Relaxed structures: CoNiCu4

Films of CoNiCu4 with (11-20) faces were cut to different thicknesses. Each has the bulk's composition, and bare surfaces. Indices refer to the conventional cell of the ordered crystal (R-3m). On the cubic axes of the simpler crystal in which Co and Ni aren't told apart, (11-20) is of the type {110}. The in-plane lattice was held at the bulk's, and all atoms relaxed.

The (11-20) surface of CoNiCu4 (R-3m), 3.8 Å film, spin-polarized, relaxed in PBEsol:
12
Lattice="6.6195 0.0005 0 -2.2066 6.2404 0 0 0 14.911" pbc="T T F"
Co 3.31 0 6.299
Ni -1.103 3.12 6.302
Cu 5.5 0.802 6.703
Cu 3.355 2.311 6.727
Cu 1.058 3.93 6.727
Cu -1.087 5.439 6.703
Cu 2.161 0.809 8.184
Cu 0.016 2.319 8.208
Cu 4.397 3.922 8.208
Cu 2.252 5.431 8.184
Ni 0 0 8.609
Co 2.206 3.12 8.612

The (11-20) surface of CoNiCu4 (R-3m), 5.7 Å film, spin-polarized, relaxed in PBEsol:
18
Lattice="6.6195 0.0005 0 -2.2066 6.2404 0 0 0 16.822" pbc="T T F"
Co 3.31 0 6.449
Ni -1.103 3.12 6.399
Cu 5.473 0.823 6.619
Cu 3.353 2.317 6.606
Cu 1.06 3.924 6.606
Cu -1.06 5.418 6.619
Ni 0 0 8.411
Cu 2.22 0.773 8.411
Cu -0.039 2.364 8.411
Co 2.206 3.12 8.411
Cu 4.452 3.877 8.411
Cu 2.193 5.467 8.411
Cu 5.473 0.823 10.203
Cu 3.353 2.317 10.216
Cu 1.06 3.924 10.216
Cu -1.06 5.418 10.203
Co 3.31 0 10.373
Ni -1.103 3.12 10.423
